Relaxed structures: SnSi2Ge3

Biaxial strain was applied to SnSi2Ge3 in the (001) plane. Positive strain is tensile. The atoms and the rest of the lattice relaxed, so that the only stress is the imposed one.

SnSi2Ge3 (C222), -2% biaxial strain in the (001) plane, relaxed in PBEsol (GPAW):
{"group": "C222", "cell": {"a": 5.614, "b": 16.831, "c": 5.836}, "sites": [["Ge", "4k", 0.25, 0.25, 0.7838], ["Ge", "8l", 0.238, 0.4215, 0.2437], ["Si", "2a", 0, 0, 0], ["Si", "2c", 0, 0.5, 0.5], ["Si", "4g", 0, 0.3378, 0], ["Sn", "4h", 0, 0.1674, 0.5]]}

SnSi2Ge3 (C222), -1% biaxial strain in the (001) plane, relaxed in PBEsol (GPAW):
{"group": "C222", "cell": {"a": 5.672, "b": 17.002, "c": 5.789}, "sites": [["Ge", "4k", 0.25, 0.25, 0.7835], ["Ge", "8l", 0.238, 0.4214, 0.2436], ["Si", "2a", 0, 0, 0], ["Si", "2c", 0, 0.5, 0.5], ["Si", "4g", 0, 0.3376, 0], ["Sn", "4h", 0, 0.1672, 0.5]]}

SnSi2Ge3 (C222), +1% biaxial strain in the (001) plane, relaxed in PBEsol (GPAW):
{"group": "C222", "cell": {"a": 5.786, "b": 17.346, "c": 5.695}, "sites": [["Ge", "4k", 0.25, 0.25, 0.783], ["Ge", "8l", 0.2379, 0.4213, 0.2434], ["Si", "2a", 0, 0, 0], ["Si", "2c", 0, 0.5, 0.5], ["Si", "4g", 0, 0.3372, 0], ["Sn", "4h", 0, 0.1668, 0.5]]}

SnSi2Ge3 (C222), +2% biaxial strain in the (001) plane, relaxed in PBEsol (GPAW):
{"group": "C222", "cell": {"a": 5.844, "b": 17.518, "c": 5.646}, "sites": [["Ge", "4k", 0.25, 0.25, 0.7828], ["Ge", "8l", 0.2379, 0.4212, 0.2433], ["Si", "2a", 0, 0, 0], ["Si", "2c", 0, 0.5, 0.5], ["Si", "4g", 0, 0.337, 0], ["Sn", "4h", 0, 0.1667, 0.5]]}

SnSi2Ge3 (C222), +2% biaxial strain in the (001) plane, other dimensions held, relaxed in PBEsol (GPAW):
{"group": "C222", "cell": {"a": 5.844, "b": 17.518, "c": 5.742}, "sites": [["Ge", "4k", 0.25, 0.25, 0.782], ["Ge", "8l", 0.2378, 0.4212, 0.2434], ["Si", "2a", 0, 0, 0], ["Si", "2c", 0, 0.5, 0.5], ["Si", "4g", 0, 0.337, 0], ["Sn", "4h", 0, 0.1666, 0.5]]}
